Relaxed structures: Ge4SSeTe2

Superlattices of Ge4SSeTe2 and Sn4SSeTe2 were built with (001) interfaces. Each has n planes of Ge and then n of Sn, and n was varied. Indices refer to the conventional cell of the ordered crystal (Pm). Each stands free: its atoms and lattice relaxed, so the two kinds of layer share one in-plane lattice. The two pure crystals are given unstrained, in the same structure.

Sn2Ge2SSeTe2 (Pm), 4 + 4 superlattice, relaxed in rev-vdW-DF2 (VASP):
{"group": "Pm", "cell": {"a": 4.611, "b": 4.137, "c": 22.98, "beta": 90.38}, "sites": [["Ge", "1a", 0.5951, 0, 0.2971], ["Ge", "1a", 0.8992, 0, 0.071], ["Ge", "1b", 0.1182, 0.5, 0.9501], ["Ge", "1b", 0.363, 0.5, 0.1851], ["S", "1a", 0.0367, 0, 0.1723], ["S", "1a", 0.9928, 0, 0.6762], ["Se", "1b", 0.4864, 0.5, 0.5723], ["Se", "1b", 0.5344, 0.5, 0.0783], ["Sn", "1a", 0.5817, 0, 0.8077], ["Sn", "1a", 0.8975, 0, 0.5633], ["Sn", "1b", 0.071, 0.5, 0.4412], ["Sn", "1b", 0.3648, 0.5, 0.6907], ["Te", "1a", 0.5139, 0, 0.4173], ["Te", "1a", 0.5211, 0, 0.9371], ["Te", "1b", 0.0262, 0.5, 0.829], ["Te", "1b", 0.9979, 0.5, 0.3111]]}
